Relaxed structures: IrO2

In IrO2, one O atom in 16 was replaced by N, Cl or Se. All runs used one cell of 24 atoms, in which the atoms and the lattice relaxed.

N substituting for O in IrO2 (Pa-3), 1 in 16, relaxed in r2SCAN:
{"group": "R3", "cell": {"a": 6.896, "c": 16.921}, "sites": [["Ir", "3a", 0, 0, 0.5003], ["Ir", "3a", 0, 0, 0.9987], ["Ir", "9b", 0.1666, 0.8327, 0.3337], ["Ir", "9b", 0.1705, 0.3425, 0.8336], ["N", "3a", 0, 0, 0.1745], ["O", "3a", 0, 0, 0.324], ["O", "3a", 0, 0, 0.6746], ["O", "3a", 0, 0, 0.826], ["O", "9b", 0.0323, 0.7661, 0.442], ["O", "9b", 0.0356, 0.7662, 0.9417], ["O", "9b", 0.1006, 0.4011, 0.2256], ["O", "9b", 0.1009, 0.4, 0.7241]]}

N substituting for O in IrO2 (Pa-3), 1 in 16, relaxed in PBEsol:
{"group": "R3", "cell": {"a": 6.872, "c": 16.852}, "sites": [["Ir", "3a", 0, 0, 0.5003], ["Ir", "3a", 0, 0, 0.9988], ["Ir", "9b", 0.1666, 0.8327, 0.3337], ["Ir", "9b", 0.1703, 0.3422, 0.8335], ["N", "3a", 0, 0, 0.1746], ["O", "3a", 0, 0, 0.3236], ["O", "3a", 0, 0, 0.6747], ["O", "3a", 0, 0, 0.8258], ["O", "9b", 0.032, 0.7659, 0.442], ["O", "9b", 0.0347, 0.7658, 0.9416], ["O", "9b", 0.1002, 0.4013, 0.2257], ["O", "9b", 0.1005, 0.4005, 0.7243]]}

N substituting for O in IrO2 (Pa-3), 1 in 16, relaxed in HSE06:
{"group": "R3", "cell": {"a": 6.857, "c": 16.8}, "sites": [["Ir", "3a", 0, 0, 0.5001], ["Ir", "3a", 0, 0, 0.9989], ["Ir", "9b", 0.1666, 0.8325, 0.3337], ["Ir", "9b", 0.1705, 0.3424, 0.8336], ["N", "3a", 0, 0, 0.1747], ["O", "3a", 0, 0, 0.3235], ["O", "3a", 0, 0, 0.6745], ["O", "3a", 0, 0, 0.826], ["O", "9b", 0.0319, 0.7658, 0.442], ["O", "9b", 0.0356, 0.7662, 0.9418], ["O", "9b", 0.1007, 0.4, 0.7242], ["O", "9b", 0.1007, 0.4008, 0.2255]]}

Cl substituting for O in IrO2 (Pa-3), 1 in 16, relaxed in r2SCAN:
{"group": "R3", "cell": {"a": 7.057, "c": 16.845}, "sites": [["Cl", "3a", 0, 0, 0.8188], ["Ir", "3a", 0, 0, 0.5003], ["Ir", "3a", 0, 0, 0.9997], ["Ir", "9b", 0.0018, 0.501, 0.0003], ["Ir", "9b", 0.175, 0.8239, 0.834], ["O", "3a", 0, 0, 0.1786], ["O", "3a", 0, 0, 0.3267], ["O", "3a", 0, 0, 0.6705], ["O", "9b", 0.0291, 0.2616, 0.4421], ["O", "9b", 0.0384, 0.2737, 0.9433], ["O", "9b", 0.1033, 0.7056, 0.2249], ["O", "9b", 0.1041, 0.7003, 0.7238]]}

Cl substituting for O in IrO2 (Pa-3), 1 in 16, relaxed in PBEsol:
{"group": "R3", "cell": {"a": 7.028, "c": 16.77}, "sites": [["Cl", "3a", 0, 0, 0.8179], ["Ir", "3a", 0, 0, 0.5004], ["Ir", "3a", 0, 0, 0.9995], ["Ir", "9b", 0.0017, 0.501, 0.0004], ["Ir", "9b", 0.1746, 0.824, 0.834], ["O", "3a", 0, 0, 0.1794], ["O", "3a", 0, 0, 0.3266], ["O", "3a", 0, 0, 0.6708], ["O", "9b", 0.0286, 0.2614, 0.4421], ["O", "9b", 0.0376, 0.273, 0.9431], ["O", "9b", 0.1033, 0.705, 0.225], ["O", "9b", 0.1036, 0.6996, 0.7238]]}

Cl substituting for O in IrO2 (Pa-3), 1 in 16, relaxed in HSE06:
{"group": "R3", "cell": {"a": 7.033, "c": 16.666}, "sites": [["Cl", "3a", 0, 0, 0.8194], ["Ir", "3a", 0, 0, 0.5003], ["Ir", "3a", 0, 0, 0.9996], ["Ir", "9b", 0.0018, 0.5009, 0.0003], ["Ir", "9b", 0.1748, 0.8236, 0.834], ["O", "3a", 0, 0, 0.1777], ["O", "3a", 0, 0, 0.3266], ["O", "3a", 0, 0, 0.6711], ["O", "9b", 0.0296, 0.2621, 0.442], ["O", "9b", 0.039, 0.2754, 0.9436], ["O", "9b", 0.1028, 0.7001, 0.7234], ["O", "9b", 0.1037, 0.7062, 0.2251]]}

Se substituting for O in IrO2 (Pa-3), 1 in 16, relaxed in r2SCAN:
{"group": "R3", "cell": {"a": 7.157, "c": 16.603}, "sites": [["Ir", "3a", 0, 0, 0.5014], ["Ir", "3a", 0, 0, 0.9979], ["Ir", "9b", 0.0074, 0.504, 0.0004], ["Ir", "9b", 0.1753, 0.8233, 0.8328], ["O", "3a", 0, 0, 0.1797], ["O", "3a", 0, 0, 0.3269], ["O", "3a", 0, 0, 0.6849], ["O", "9b", 0.0241, 0.2568, 0.4423], ["O", "9b", 0.0381, 0.2761, 0.9431], ["O", "9b", 0.1018, 0.704, 0.2252], ["O", "9b", 0.1031, 0.6964, 0.722], ["Se", "3a", 0, 0, 0.8115]]}

Se substituting for O in IrO2 (Pa-3), 1 in 16, relaxed in PBEsol:
{"group": "R3", "cell": {"a": 7.131, "c": 16.531}, "sites": [["Ir", "3a", 0, 0, 0.0025], ["Ir", "3a", 0, 0, 0.4987], ["Ir", "9b", 0.0195, 0.5106, 0.5005], ["Ir", "9b", 0.1694, 0.8297, 0.3329], ["O", "3a", 0, 0, 0.3165], ["O", "3a", 0, 0, 0.6724], ["O", "3a", 0, 0, 0.8194], ["O", "9b", 0.0296, 0.7695, 0.9448], ["O", "9b", 0.0371, 0.7686, 0.4416], ["O", "9b", 0.0951, 0.3908, 0.7236], ["O", "9b", 0.1, 0.4094, 0.2243], ["Se", "3a", 0, 0, 0.1876]]}

Se substituting for O in IrO2 (Pa-3), 1 in 16, relaxed in HSE06:
{"group": "R3", "cell": {"a": 7.141, "c": 16.392}, "sites": [["Ir", "3a", 0, 0, 0.5016], ["Ir", "3a", 0, 0, 0.9975], ["Ir", "9b", 0.0082, 0.504, 0.0007], ["Ir", "9b", 0.1749, 0.8229, 0.8326], ["O", "3a", 0, 0, 0.1782], ["O", "3a", 0, 0, 0.3272], ["O", "3a", 0, 0, 0.6887], ["O", "9b", 0.0246, 0.2573, 0.4424], ["O", "9b", 0.0385, 0.2775, 0.9434], ["O", "9b", 0.101, 0.6955, 0.7214], ["O", "9b", 0.1016, 0.7047, 0.2255], ["Se", "3a", 0, 0, 0.8088]]}
